Relaxed structures: Fe3Pt

In Fe3Pt, a fraction x of the Fe atoms was replaced by Cu. Every composition used one cell of 8 atoms with 6 of these sites, and the atoms and the lattice relaxed.

Fe2CuPt (P4/mmm), spin-polarized, relaxed in r2SCAN (our DFT code):
{"group": "P4/mmm", "cell": {"a": 3.65, "c": 3.853}, "sites": [["Cu", "1c", 0.5, 0.5, 0], ["Fe", "2e", 0, 0.5, 0.5], ["Pt", "1a", 0, 0, 0]]}

Fe2CuPt (P4/mmm), spin-polarized, relaxed in PBEsol (our DFT code):
{"group": "P4/mmm", "cell": {"a": 3.621, "c": 3.795}, "sites": [["Cu", "1c", 0.5, 0.5, 0], ["Fe", "2e", 0, 0.5, 0.5], ["Pt", "1a", 0, 0, 0]]}

Fe2CuPt (P4/mmm), spin-polarized, relaxed in BEEF-vdW (VASP):
{"group": "P4/mmm", "cell": {"a": 3.697, "c": 3.874}, "sites": [["Cu", "1c", 0.5, 0.5, 0], ["Fe", "2e", 0, 0.5, 0.5], ["Pt", "1a", 0, 0, 0]]}

FeCu2Pt (P4/mmm), spin-polarized, relaxed in r2SCAN (our DFT code):
{"group": "P4/mmm", "cell": {"a": 3.676, "c": 3.796}, "sites": [["Cu", "2e", 0, 0.5, 0.5], ["Fe", "1c", 0.5, 0.5, 0], ["Pt", "1a", 0, 0, 0]]}

FeCu2Pt (P4/mmm), spin-polarized, relaxed in PBEsol (our DFT code):
{"group": "P4/mmm", "cell": {"a": 3.66, "c": 3.731}, "sites": [["Cu", "2e", 0, 0.5, 0.5], ["Fe", "1c", 0.5, 0.5, 0], ["Pt", "1a", 0, 0, 0]]}

FeCu2Pt (P4/mmm), spin-polarized, relaxed in BEEF-vdW (VASP):
{"group": "P4/mmm", "cell": {"a": 3.725, "c": 3.862}, "sites": [["Cu", "2e", 0, 0.5, 0.5], ["Fe", "1c", 0.5, 0.5, 0], ["Pt", "1a", 0, 0, 0]]}

FeCu2Pt (P4/mmm), spin-polarized, relaxed in HSE06 (our DFT code):
{"group": "P4/mmm", "cell": {"a": 3.717, "c": 3.847}, "sites": [["Cu", "2e", 0, 0.5, 0.5], ["Fe", "1c", 0.5, 0.5, 0], ["Pt", "1a", 0, 0, 0]]}

FeCu5Pt2 (I4/mmm), spin-polarized, not the ground state, relaxed in PBEsol (our DFT code):
{"group": "I4/mmm", "cell": {"a": 5.159, "c": 7.458}, "sites": [["Cu", "2a", 0, 0, 0], ["Cu", "8f", 0.25, 0.25, 0.25], ["Fe", "2b", 0, 0, 0.5], ["Pt", "4c", 0, 0.5, 0]]}

FeCu5Pt2 (I4/mmm), spin-polarized, not the ground state, relaxed in BEEF-vdW (VASP):
{"group": "I4/mmm", "cell": {"a": 5.27, "c": 7.671}, "sites": [["Cu", "2a", 0, 0, 0], ["Cu", "8f", 0.25, 0.25, 0.25], ["Fe", "2b", 0, 0, 0.5], ["Pt", "4c", 0, 0.5, 0]]}
